Relaxed structures: Al7Sb5As2

Biaxial strain was applied to Al7Sb5As2 in the (0001) plane. Positive strain is tensile. Indices refer to the conventional cell of the ordered crystal (R3m). On the cubic axes of the simpler crystal in which Sb and As aren't told apart, (0001) is of the type {111}. The atoms and the rest of the lattice relaxed, so that the only stress is the imposed one.

Al7Sb5As2 (R3m), -2% biaxial strain in the (0001) plane, relaxed in r2SCAN (VASP):
{"group": "R3m", "cell": {"a": 4.187, "c": 74.078}, "sites": [["Al", "3a", 0, 0, 0.1457], ["Al", "3a", 0, 0, 0.2817], ["Al", "3a", 0, 0, 0.4297], ["Al", "3a", 0, 0, 0.5717], ["Al", "3a", 0, 0, 0.7137], ["Al", "3a", 0, 0, 0.8617], ["Al", "3a", 0, 0, 0.9977], ["As", "3a", 0, 0, 0.605], ["As", "3a", 0, 0, 0.8949], ["Sb", "3a", 0, 0, 0.0337], ["Sb", "3a", 0, 0, 0.1816], ["Sb", "3a", 0, 0, 0.3177], ["Sb", "3a", 0, 0, 0.4656], ["Sb", "3a", 0, 0, 0.7497]]}

Al7Sb5As2 (R3m), -2% biaxial strain in the (0001) plane, relaxed in PBEsol (VASP):
{"group": "R3m", "cell": {"a": 4.18, "c": 74.019}, "sites": [["Al", "3a", 0, 0, 0.0022], ["Al", "3a", 0, 0, 0.1383], ["Al", "3a", 0, 0, 0.2863], ["Al", "3a", 0, 0, 0.4283], ["Al", "3a", 0, 0, 0.5703], ["Al", "3a", 0, 0, 0.7183], ["Al", "3a", 0, 0, 0.8543], ["As", "3a", 0, 0, 0.105], ["As", "3a", 0, 0, 0.395], ["Sb", "3a", 0, 0, 0.2504], ["Sb", "3a", 0, 0, 0.5344], ["Sb", "3a", 0, 0, 0.6823], ["Sb", "3a", 0, 0, 0.8185], ["Sb", "3a", 0, 0, 0.9663]]}

Al7Sb5As2 (R3m), -1% biaxial strain in the (0001) plane, relaxed in r2SCAN (VASP):
{"group": "R3m", "cell": {"a": 4.229, "c": 73.689}, "sites": [["Al", "3a", 0, 0, 0.1455], ["Al", "3a", 0, 0, 0.2817], ["Al", "3a", 0, 0, 0.4296], ["Al", "3a", 0, 0, 0.5716], ["Al", "3a", 0, 0, 0.7136], ["Al", "3a", 0, 0, 0.8615], ["Al", "3a", 0, 0, 0.9977], ["As", "3a", 0, 0, 0.605], ["As", "3a", 0, 0, 0.895], ["Sb", "3a", 0, 0, 0.0338], ["Sb", "3a", 0, 0, 0.1817], ["Sb", "3a", 0, 0, 0.3179], ["Sb", "3a", 0, 0, 0.4657], ["Sb", "3a", 0, 0, 0.7498]]}

Al7Sb5As2 (R3m), -1% biaxial strain in the (0001) plane, relaxed in PBEsol (VASP):
{"group": "R3m", "cell": {"a": 4.223, "c": 73.592}, "sites": [["Al", "3a", 0, 0, 0.1455], ["Al", "3a", 0, 0, 0.2816], ["Al", "3a", 0, 0, 0.4296], ["Al", "3a", 0, 0, 0.5716], ["Al", "3a", 0, 0, 0.7136], ["Al", "3a", 0, 0, 0.8615], ["Al", "3a", 0, 0, 0.9977], ["As", "3a", 0, 0, 0.6051], ["As", "3a", 0, 0, 0.895], ["Sb", "3a", 0, 0, 0.0338], ["Sb", "3a", 0, 0, 0.1817], ["Sb", "3a", 0, 0, 0.3179], ["Sb", "3a", 0, 0, 0.4657], ["Sb", "3a", 0, 0, 0.7498]]}

Al7Sb5As2 (R3m), +1% biaxial strain in the (0001) plane, relaxed in r2SCAN (VASP):
{"group": "R3m", "cell": {"a": 4.315, "c": 72.946}, "sites": [["Al", "3a", 0, 0, 0.1452], ["Al", "3a", 0, 0, 0.2816], ["Al", "3a", 0, 0, 0.4293], ["Al", "3a", 0, 0, 0.5714], ["Al", "3a", 0, 0, 0.7134], ["Al", "3a", 0, 0, 0.8612], ["Al", "3a", 0, 0, 0.9975], ["As", "3a", 0, 0, 0.6052], ["As", "3a", 0, 0, 0.8951], ["Sb", "3a", 0, 0, 0.0341], ["Sb", "3a", 0, 0, 0.1819], ["Sb", "3a", 0, 0, 0.3182], ["Sb", "3a", 0, 0, 0.4659], ["Sb", "3a", 0, 0, 0.75]]}

Al7Sb5As2 (R3m), +1% biaxial strain in the (0001) plane, relaxed in PBEsol (VASP):
{"group": "R3m", "cell": {"a": 4.308, "c": 72.767}, "sites": [["Al", "3a", 0, 0, 0.1452], ["Al", "3a", 0, 0, 0.2815], ["Al", "3a", 0, 0, 0.4293], ["Al", "3a", 0, 0, 0.5714], ["Al", "3a", 0, 0, 0.7134], ["Al", "3a", 0, 0, 0.8612], ["Al", "3a", 0, 0, 0.9975], ["As", "3a", 0, 0, 0.6053], ["As", "3a", 0, 0, 0.8952], ["Sb", "3a", 0, 0, 0.0341], ["Sb", "3a", 0, 0, 0.1819], ["Sb", "3a", 0, 0, 0.3182], ["Sb", "3a", 0, 0, 0.4659], ["Sb", "3a", 0, 0, 0.75]]}

Al7Sb5As2 (R3m), +2% biaxial strain in the (0001) plane, relaxed in r2SCAN (VASP):
{"group": "R3m", "cell": {"a": 4.358, "c": 72.593}, "sites": [["Al", "3a", 0, 0, 0.0026], ["Al", "3a", 0, 0, 0.1389], ["Al", "3a", 0, 0, 0.2867], ["Al", "3a", 0, 0, 0.4287], ["Al", "3a", 0, 0, 0.5708], ["Al", "3a", 0, 0, 0.7185], ["Al", "3a", 0, 0, 0.8549], ["As", "3a", 0, 0, 0.1049], ["As", "3a", 0, 0, 0.3947], ["Sb", "3a", 0, 0, 0.2499], ["Sb", "3a", 0, 0, 0.534], ["Sb", "3a", 0, 0, 0.6817], ["Sb", "3a", 0, 0, 0.8181], ["Sb", "3a", 0, 0, 0.9658]]}

Al7Sb5As2 (R3m), +2% biaxial strain in the (0001) plane, relaxed in PBEsol (VASP):
{"group": "R3m", "cell": {"a": 4.351, "c": 72.374}, "sites": [["Al", "3a", 0, 0, 0.0026], ["Al", "3a", 0, 0, 0.1389], ["Al", "3a", 0, 0, 0.2867], ["Al", "3a", 0, 0, 0.4287], ["Al", "3a", 0, 0, 0.5708], ["Al", "3a", 0, 0, 0.7186], ["Al", "3a", 0, 0, 0.8549], ["As", "3a", 0, 0, 0.1048], ["As", "3a", 0, 0, 0.3946], ["Sb", "3a", 0, 0, 0.2499], ["Sb", "3a", 0, 0, 0.534], ["Sb", "3a", 0, 0, 0.6817], ["Sb", "3a", 0, 0, 0.8181], ["Sb", "3a", 0, 0, 0.9658]]}

Al7Sb5As2 (R3m), +2% biaxial strain in the (0001) plane, other dimensions held, relaxed in r2SCAN (VASP):
{"group": "R3m", "cell": {"a": 4.358, "c": 73.312}, "sites": [["Al", "3a", 0, 0, 0.0025], ["Al", "3a", 0, 0, 0.1389], ["Al", "3a", 0, 0, 0.2866], ["Al", "3a", 0, 0, 0.4286], ["Al", "3a", 0, 0, 0.5707], ["Al", "3a", 0, 0, 0.7184], ["Al", "3a", 0, 0, 0.8548], ["As", "3a", 0, 0, 0.105], ["As", "3a", 0, 0, 0.3948], ["Sb", "3a", 0, 0, 0.2499], ["Sb", "3a", 0, 0, 0.534], ["Sb", "3a", 0, 0, 0.6817], ["Sb", "3a", 0, 0, 0.8181], ["Sb", "3a", 0, 0, 0.9658]]}

Al7Sb5As2 (R3m), +2% biaxial strain in the (0001) plane, other dimensions held, relaxed in PBEsol (VASP):
{"group": "R3m", "cell": {"a": 4.351, "c": 73.173}, "sites": [["Al", "3a", 0, 0, 0.0025], ["Al", "3a", 0, 0, 0.1389], ["Al", "3a", 0, 0, 0.2866], ["Al", "3a", 0, 0, 0.4286], ["Al", "3a", 0, 0, 0.5707], ["Al", "3a", 0, 0, 0.7184], ["Al", "3a", 0, 0, 0.8548], ["As", "3a", 0, 0, 0.1049], ["As", "3a", 0, 0, 0.3947], ["Sb", "3a", 0, 0, 0.2499], ["Sb", "3a", 0, 0, 0.534], ["Sb", "3a", 0, 0, 0.6817], ["Sb", "3a", 0, 0, 0.8181], ["Sb", "3a", 0, 0, 0.9658]]}
